Relaxed structures: Ba2ZrPbO6

The amount of N in Ba2ZrPbO6 was varied, by putting it in place of one O atom (4-fold site) in cells of 20 and 10 atoms. In each cell the atoms and the lattice relaxed.

Ba2ZrPbO6 (I4/m), relaxed in r2SCAN (VASP):
{"group": "I4/m", "cell": {"a": 5.984, "c": 8.523}, "sites": [["Ba", "4d", 0, 0.5, 0.25], ["O", "4e", 0, 0, 0.2452], ["O", "8h", 0.2163, 0.2744, 0], ["Pb", "2b", 0, 0, 0.5], ["Zr", "2a", 0, 0, 0]]}

N substituting for O (4-fold site) in Ba2ZrPbO6 (I4/m), 8.33% N, spin-polarized, relaxed in r2SCAN (VASP):
20
Lattice="-0.0229 5.9944 0 6.0021 -0.0229 0 0 0 -8.5821" pbc="T T T"
O 0.038 5.946 -6.47
O 2.937 3.038 -6.372
Ba 5.986 2.966 -6.404
Ba 2.998 5.949 -6.375
O 1.691 1.34 -4.291
O 4.619 1.647 -4.291
Zr 2.977 2.977 -4.291
O 1.349 4.288 -4.291
O 4.302 4.604 -4.291
Pb -0.01 5.979 -4.291
O 2.937 3.038 -2.21
Ba 5.986 2.966 -2.178
Ba 2.998 5.949 -2.207
O 0.038 5.946 -2.112
N 4.33 1.31 0
O 1.149 1.726 0
Pb 2.962 2.992 0
O 4.692 4.367 0
O 1.706 4.739 0
Zr 0.035 5.951 0

N substituting for O (4-fold site) in Ba2ZrPbO6 (I4/m), 8.33% N, spin-polarized, relaxed in PBEsol (Quantum ESPRESSO):
20
Lattice="-0.0162 5.9597 0 5.9665 -0.0162 0 0 0 -8.5527" pbc="T T T"
O 0.047 5.91 -6.451
Ba 5.949 2.959 -6.383
Ba 2.992 5.92 -6.36
O 2.925 3.02 -6.349
O 1.712 1.31 -4.276
O 4.616 1.667 -4.276
Zr 2.962 2.962 -4.276
O 1.321 4.235 -4.276
O 4.257 4.601 -4.276
Pb -0.001 5.945 -4.276
O 2.925 3.02 -2.204
Ba 5.949 2.959 -2.17
Ba 2.992 5.92 -2.193
O 0.047 5.91 -2.101
N 4.302 1.287 0
O 1.116 1.74 0
Pb 2.951 2.973 0
O 4.677 4.339 0
O 1.714 4.73 0
Zr 0.036 5.923 0

N substituting for O (4-fold site) in Ba2ZrPbO6 (I4/m), 16.7% N, spin-polarized, relaxed in r2SCAN (VASP):
10
Lattice="-6.0439 0.0115 0 -0.0115 6.0359 0 3.0162 3.0122 -4.2809" pbc="T T T"
O -3.057 3.06 -2.202
Ba -3.017 5.991 -2.159
Ba 0.011 2.967 -2.121
O -0.041 6.072 -2.079
N -1.625 1.386 0
O -4.75 1.648 0
Pb -3.031 3.019 0
O -1.354 4.45 0
O -4.397 4.691 0
Zr -6.01 6.001 0

N substituting for O (4-fold site) in Ba2ZrPbO6 (I4/m), 16.7% N, spin-polarized, relaxed in PBEsol (Quantum ESPRESSO):
10
Lattice="-6.0076 0.0054 0 -0.0053 5.9977 0 3.0011 2.9962 -4.2678" pbc="T T T"
O -3.037 3.037 -2.197
Ba -2.993 5.948 -2.152
Ba 0.014 2.947 -2.115
O -0.036 6.034 -2.071
N -1.626 1.353 0
O -4.747 1.655 0
Pb -3.007 2.993 0
O -1.321 4.402 0
O -4.345 4.681 0
Zr -5.97 5.959 0
